Relaxed structures: CdZnSe2

In CdZnSe2, every Se atom was replaced by S or Te. Each began in the structure of CdZnSe2, and the atoms and the lattice relaxed within its symmetry.

CdZnSe2 (P-4m2), relaxed in PBE+D4+SOC (our DFT code):
{"group": "P-4m2", "cell": {"a": 4.137, "c": 5.948}, "sites": [["Cd", "1a", 0, 0, 0], ["Se", "2g", 0, 0.5, 0.7266], ["Zn", "1c", 0.5, 0.5, 0.5]]}

CdZnS2 (P-4m2), relaxed in PBE+D4+SOC (our DFT code):
{"group": "P-4m2", "cell": {"a": 3.942, "c": 5.684}, "sites": [["Cd", "1a", 0, 0, 0], ["S", "2g", 0, 0.5, 0.7244], ["Zn", "1c", 0.5, 0.5, 0.5]]}

CdZnS2 (P-4m2), relaxed in PBE (CP2K):
{"group": "P-4m2", "cell": {"a": 4.007, "c": 5.76}, "sites": [["Cd", "1a", 0, 0, 0], ["S", "2g", 0, 0.5, 0.7247], ["Zn", "1c", 0.5, 0.5, 0.5]]}

CdZnTe2 (P-4m2), relaxed in PBE+D4+SOC (our DFT code):
{"group": "P-4m2", "cell": {"a": 4.437, "c": 6.354}, "sites": [["Cd", "1a", 0, 0, 0], ["Te", "2g", 0, 0.5, 0.7299], ["Zn", "1c", 0.5, 0.5, 0.5]]}

CdZnS2 (P-4m2), held on the lattice of CdZnSe2, relaxed in PBEsol (VASP):
{"group": "P-4m2", "cell": {"a": 4.124, "c": 5.92}, "sites": [["Cd", "1a", 0, 0, 0], ["S", "2g", 0, 0.5, 0.7259], ["Zn", "1c", 0.5, 0.5, 0.5]]}

CdZnS2 (P-4m2), held on the lattice of CdZnSe2, relaxed in PBE+D4+SOC (our DFT code):
{"group": "P-4m2", "cell": {"a": 4.137, "c": 5.947}, "sites": [["Cd", "1a", 0, 0, 0], ["S", "2g", 0, 0.5, 0.726], ["Zn", "1c", 0.5, 0.5, 0.5]]}

CdZnS2 (P-4m2), held on the lattice of CdZnSe2, relaxed in r2SCAN (our DFT code):
{"group": "P-4m2", "cell": {"a": 4.147, "c": 5.963}, "sites": [["Cd", "1a", 0, 0, 0], ["S", "2g", 0, 0.5, 0.7257], ["Zn", "1c", 0.5, 0.5, 0.5]]}
